Relaxed structures: SnGe4SiN8

A uniaxial stress strained SnGe4SiN8 along [100]. Positive strain is tensile. Indices refer to the conventional cell of the ordered crystal (Pm). The atoms and the rest of the lattice relaxed, so that the only stress is the imposed one.

SnGe4SiN8 (Pm), relaxed in PBEsol (Quantum ESPRESSO):
{"group": "Pm", "cell": {"a": 8.06, "b": 3.107, "c": 8.153, "beta": 119.5}, "sites": [["Ge", "1a", 0.1596, 0, 0.7605], ["Ge", "1a", 0.2321, 0, 0.404], ["Ge", "1b", 0.406, 0.5, 0.1693], ["Ge", "1b", 0.8358, 0.5, 0.2515], ["N", "1a", 0.3191, 0, 0.6586], ["N", "1a", 0.3312, 0, 0.0229], ["N", "1a", 0.702, 0, 0.6431], ["N", "1a", 0.9751, 0, 0.3212], ["N", "1b", 0.0139, 0.5, 0.6962], ["N", "1b", 0.2967, 0.5, 0.3245], ["N", "1b", 0.6654, 0.5, 0.3384], ["N", "1b", 0.6974, 0.5, 0.9979], ["Si", "1b", 0.7636, 0.5, 0.5818], ["Sn", "1a", 0.6023, 0, 0.8302]]}

SnGe4SiN8 (Pm), -0.8% uniaxial strain along [100], relaxed in PBEsol (Quantum ESPRESSO):
{"group": "Pm", "cell": {"a": 7.996, "b": 3.11, "c": 8.161, "beta": 119.24}, "sites": [["Ge", "1a", 0.1579, 0, 0.7605], ["Ge", "1a", 0.2346, 0, 0.4069], ["Ge", "1b", 0.4041, 0.5, 0.1681], ["Ge", "1b", 0.8372, 0.5, 0.2516], ["N", "1a", 0.3202, 0, 0.6604], ["N", "1a", 0.33, 0, 0.022], ["N", "1a", 0.6974, 0, 0.6388], ["N", "1a", 0.9763, 0, 0.3245], ["N", "1b", 0.0119, 0.5, 0.6964], ["N", "1b", 0.2965, 0.5, 0.3251], ["N", "1b", 0.664, 0.5, 0.3364], ["N", "1b", 0.7052, 0.5, 0.9986], ["Si", "1b", 0.7602, 0.5, 0.5787], ["Sn", "1a", 0.6045, 0, 0.832]]}

SnGe4SiN8 (Pm), -1.6% uniaxial strain along [100], relaxed in PBEsol (Quantum ESPRESSO):
{"group": "Pm", "cell": {"a": 7.931, "b": 3.112, "c": 8.167, "beta": 118.97}, "sites": [["Ge", "1a", 0.1562, 0, 0.7606], ["Ge", "1a", 0.2371, 0, 0.4097], ["Ge", "1b", 0.4023, 0.5, 0.1669], ["Ge", "1b", 0.8387, 0.5, 0.2516], ["N", "1a", 0.3213, 0, 0.6622], ["N", "1a", 0.3288, 0, 0.0214], ["N", "1a", 0.693, 0, 0.6349], ["N", "1a", 0.9774, 0, 0.3271], ["N", "1b", 0.01, 0.5, 0.6967], ["N", "1b", 0.2964, 0.5, 0.3258], ["N", "1b", 0.6628, 0.5, 0.3345], ["N", "1b", 0.7121, 0.5, 0.9991], ["Si", "1b", 0.7571, 0.5, 0.5758], ["Sn", "1a", 0.6067, 0, 0.8337]]}

SnGe4SiN8 (Pm), -2.4% uniaxial strain along [100], relaxed in PBEsol (Quantum ESPRESSO):
{"group": "Pm", "cell": {"a": 7.867, "b": 3.115, "c": 8.173, "beta": 118.72}, "sites": [["Ge", "1a", 0.1546, 0, 0.7607], ["Ge", "1a", 0.2398, 0, 0.4125], ["Ge", "1b", 0.4005, 0.5, 0.1658], ["Ge", "1b", 0.8403, 0.5, 0.2516], ["N", "1a", 0.3225, 0, 0.664], ["N", "1a", 0.3273, 0, 0.0207], ["N", "1a", 0.6889, 0, 0.6312], ["N", "1a", 0.9785, 0, 0.3296], ["N", "1b", 0.0081, 0.5, 0.6968], ["N", "1b", 0.2964, 0.5, 0.3265], ["N", "1b", 0.6616, 0.5, 0.3327], ["N", "1b", 0.7186, 0.5, 0.9997], ["Si", "1b", 0.7539, 0.5, 0.5729], ["Sn", "1a", 0.6091, 0, 0.8354]]}

SnGe4SiN8 (Pm), -2.4% uniaxial strain along [100], other dimensions held, relaxed in PBEsol (Quantum ESPRESSO):
{"group": "Pm", "cell": {"a": 7.867, "b": 3.107, "c": 8.106, "beta": 118.91}, "sites": [["Ge", "1a", 0.1528, 0, 0.7582], ["Ge", "1a", 0.2392, 0, 0.4105], ["Ge", "1b", 0.4006, 0.5, 0.1643], ["Ge", "1b", 0.8413, 0.5, 0.2543], ["N", "1a", 0.3223, 0, 0.6636], ["N", "1a", 0.3298, 0, 0.0189], ["N", "1a", 0.687, 0, 0.6314], ["N", "1a", 0.9794, 0, 0.3344], ["N", "1b", 0.0069, 0.5, 0.6973], ["N", "1b", 0.2931, 0.5, 0.3223], ["N", "1b", 0.6609, 0.5, 0.3325], ["N", "1b", 0.7258, 0.5, 0.0009], ["Si", "1b", 0.7528, 0.5, 0.5741], ["Sn", "1a", 0.6082, 0, 0.8373]]}
